Monoclinic Zn2GaAl from first principles

The starting structure is a calculated one from the Alexandria database (agm005595797).

r2SCAN: meta-GGA DFT (our DFT code), gave the structure
HSE06: hybrid DFT (our DFT code), relaxed for itself
PBEsol: plane-wave DFT (our DFT code), relaxed for itself
PET-MAD-S 1.6: machine-learned potential, relaxed for itself

Computing times, on virtual CPUs of a shared AMD EPYC server
Method | k-points | One run
r2SCAN (our DFT code) | 13×13×7 | 62 s on 1 CPU
PBEsol (our DFT code) | 13×13×7 | 42 s on 1 CPU
MVS (VASP) | 13×13×7 | not given
r2SCAN+D3(BJ)-ATM (our DFT code) | 13×13×7 | 50 s on 1 CPU
HSE06 (our DFT code) | 11×11×6 | 50 s on 4 CPUs
HISS (our DFT code) | 11×11×6 | 47 s on 4 CPUs
PET-MAD-S 1.6 | n/a | under 1 s on 1 CPU
One run is the wall time to compute the 4-atom cell from scratch, at fixed geometry with those k-points, plus any analysis of its bands, orbitals and charges, which differs between methods.

HSE06 tends to make a metal's bands too wide and its moments too large, so a GGA is often nearer to measurement. The density of states is a broadened average over interpolated bands, and can be 20% or more from the value at the Fermi level itself. The k-mesh alone can make changes of about 3% in the density of states, so its trend here is hardly resolved.

The crystal is monoclinic (C2/m). Its primitive cell in JSON:
{"lattice_angstrom": [[-1.4035, -0.7897, 4.609], [1.4035, -0.7897, 4.609], [0.0, 4.7859, 0.0042]], "species": ["Al", "Zn", "Zn", "Ga"], "fractional": [[0.5, 0.5, 0.5], [0.2468, 0.2468, 0.7448], [0.7532, 0.7532, 0.2552], [0.0, 0.0, 0.0]]}

Property | r2SCAN | HSE06 | PBEsol | PET-MAD-S 1.6
Formation energy (eV/atom) | 0.066 | 0.040 | 0.032 | 0.056
Volume per atom (Å³) | 15.48 | 16.16 | 15.42 | 15.49
Bulk modulus (GPa) | n/a | 69 | 79 | 69
Density of states at E_F (states/eV per atom) | 0.29 | 0.28 | 0.31 | n/a
Shear modulus (GPa) | n/a | n/a | n/a | 21
Debye temperature from elasticity (K) | n/a | n/a | n/a | 247
Highest phonon at Γ (cm⁻¹) | 269 | 250 | 269 | 266

It has no band gap in r2SCAN. It has none in HSE06 or HISS either.

At 0 K, r2SCAN finds no imaginary vibration at the zone centre. In r2SCAN it is unstable against its elements.